Relaxed structures: In5N2As2Sb

One point defect at a time was put into In5N2As2Sb: N vacancy (site 1 of 2); As vacancy (site 2 of 2); In vacancy (site 1 of 5). The perfect cell has 30 atoms. Its lattice was held, and the atoms relaxed.

In5N2As2Sb (Cm), relaxed in PBEsol:
{"group": "Cm", "cell": {"a": 13.334, "b": 3.98, "c": 10.009, "beta": 119.69}, "sites": [["As", "2a", 0.2252, 0, 0.8488], ["As", "2a", 0.4066, 0, 0.6057], ["In", "2a", 0.1195, 0.5, 0.6684], ["In", "2a", 0.1887, 0, 0.0863], ["In", "2a", 0.312, 0.5, 0.4174], ["In", "2a", 0.4346, 0, 0.8871], ["In", "2a", 0.4428, 0.5, 0.1764], ["N", "2a", 0.0027, 0, 0.004], ["N", "2a", 0.28, 0.5, 0.1828], ["Sb", "2a", 0.088, 0.5, 0.3731]]}

A neutral N vacancy (site 1 of 2) in In5N2As2Sb (Cm), 30-atom cell, relaxed in PBEsol:
29
Lattice="6.6667 -5.9705 -0.0416 6.6667 5.9705 -0.0416 -4.9025 0 8.726" pbc="T T T"
In 6.855 -3.886 0.79
In 6.855 3.886 0.79
In 7.013 0 0.9
As 2.859 -2.064 1.283
As 9.592 0 1.332
As 2.859 2.064 1.283
In 3.377 0 2.759
In 3.507 -3.995 2.934
In 3.507 3.995 2.934
As 5.903 0 3.323
As 6.072 -3.949 3.379
As 6.072 3.949 3.379
In 6.344 -1.937 5.02
In 6.344 1.937 5.02
In -0.427 0 5.069
Sb 2.381 0 5.346
Sb 2.447 -4.347 5.513
Sb 2.447 4.347 5.513
In 3.38 -2.024 7.024
N 5.57 -1.997 7.043
In 3.38 2.024 7.024
N 5.57 1.997 7.043
N -1.014 0 7.138
In -3.123 0 7.832
In -0.335 -2.008 7.929
In -0.335 2.008 7.929
In 6.406 0 8.04
N 1.756 -1.9 8.548
N 1.756 1.9 8.548

A neutral As vacancy (site 2 of 2) in In5N2As2Sb (Cm), 30-atom cell, relaxed in PBEsol:
29
Lattice="6.6667 -5.9705 -0.0416 6.6667 5.9705 -0.0416 -4.9025 0 8.726" pbc="T T T"
N 13.288 0 -0.083
In 6.995 -3.981 0.985
In 6.695 0 1.042
In 6.995 3.981 0.985
As 2.961 -1.906 1.327
As 2.961 1.906 1.327
As 9.382 0 1.357
In 4.251 0 2.669
In 3.462 -3.953 2.854
In 3.462 3.953 2.854
As 5.989 -3.767 3.468
As 5.989 3.767 3.468
In 6.199 -1.517 5.042
In -0.244 0 4.989
In 6.199 1.517 5.042
Sb 2.643 0 5.135
Sb 2.336 -3.957 5.412
Sb 2.336 3.957 5.412
N -1.013 0 7.037
N 5.536 -1.946 7.108
N 5.536 1.946 7.108
In 3.345 -1.925 7.166
In -3.256 0 7.166
In 3.345 1.925 7.166
In -0.367 -2.045 7.91
In -0.367 2.045 7.91
In 6.258 0 8.053
N 1.718 -2.022 8.625
N 1.718 2.022 8.625

A neutral In vacancy (site 1 of 5) in In5N2As2Sb (Cm), 30-atom cell, relaxed in PBEsol (doubtful: the result may have an error that comes from the set-up or the analysis):
29
Lattice="6.6667 -5.9705 -0.0416 6.6667 5.9705 -0.0416 -4.9025 0 8.726" pbc="T T T"
N 0.257 0 0.088
As 9.819 0 0.769
In 6.95 -4.04 0.994
In 7.185 0 0.962
In 6.95 4.04 0.994
As 2.928 -2.059 1.36
As 2.928 2.059 1.36
In 3.376 -4.217 2.76
In 3.376 4.217 2.76
In 3.363 0 2.86
As 5.892 0 3.317
As 5.9 -3.988 3.399
As 5.9 3.988 3.399
In 6.187 -1.958 5.052
In -0.278 0 5.086
In 6.187 1.958 5.052
Sb 2.293 -4.496 5.362
Sb 2.293 4.496 5.362
Sb 2.496 0 5.503
N 5.394 -2.462 6.899
N 5.394 2.462 6.899
In 3.365 -2.145 7.183
N -0.901 0 7.156
In 3.365 2.145 7.183
In -2.966 0 7.605
In -0.275 -1.972 8.002
In -0.275 1.972 8.002
N 1.78 -2.054 8.682
N 1.78 2.054 8.682
